Relaxed structures: RuH3

In RuH3, every Ru atom was replaced by Al, Co or In. Each began in the structure of RuH3, and the atoms and the lattice relaxed within its symmetry.

InH3 (R-3c), held on the lattice of RuH3, relaxed in PBE (VASP):
{"group": "R-3c", "cell": {"a": 4.36, "c": 9.445}, "sites": [["H", "18e", 0, 0.2221, 0.75], ["In", "6b", 0, 0, 0]]}
